Ni2NBr (P3m1)

This crystal was modelled from Co2NCl (P3m1; itself made from ZnO by substitution) by replacing Cl by Br, then replacing Co by Ni.

The geometry is from PBEsol (Quantum ESPRESSO, 45 Ry cutoff) under symmetry constraints. Values from the machine-learned potential PET-OMat-S follow a separate relaxation.

Computing times, on virtual CPUs of a shared server
Method | k-points | One run
PBEsol (Quantum ESPRESSO) | 13×13×6 | 1.8 min on 4 CPUs
r2SCAN (GPAW) | 13×13×6 | not given
PET-OMat-S | n/a | under 1 s on 1 CPU
One run is the wall time to compute the 4-atom cell from scratch, at fixed geometry with those k-points, plus any analysis of its bands, orbitals and charges, which differs between methods.

A machine-learned potential finds that this structure, once disturbed, distorts and gains at least 75 meV per atom. The density of states is a broadened average over interpolated bands, and can be 20% or more from the value at the Fermi level itself. The properties listed below are for a state with no moment on Ni. The formation energy's elemental references include the Br2 molecule. The Fermi velocity is from interpolated bands, which at times puts it 10 to 20% too low.

The crystal is trigonal (P3m1). Its primitive cell in extended XYZ format, in Å:
4
Lattice="3.2372 0 0 -1.6186 2.8035 0 0 0 6.0733" pbc="T T T"
N 1.619 0.934 2.399
Br 0 0 5.077
Ni 0 0 2.549
Ni 1.619 0.934 0.668

Formation energy (eV/atom): PBEsol gives 0.171, PET-OMat-S gives 0.198
Volume per atom (Å³): PBEsol gives 13.78, PET-OMat-S gives 14.43
Density of states at E_F (states/eV per atom): PBEsol gives 0.95
Mean Fermi velocity (10⁵ m/s): PBEsol gives 2.3

It has no band gap in PBEsol, and the states at the Fermi level are mainly Ni d. With 17×17×8 k-points in place of 13×13×6, PBEsol gives a mean Fermi velocity of 2.5 × 10⁵ m/s.

At 0 K, PET-OMat-S finds it unstable, with imaginary vibration at the zone centre (down to 55i cm⁻¹). In PBEsol it is unstable against its elements.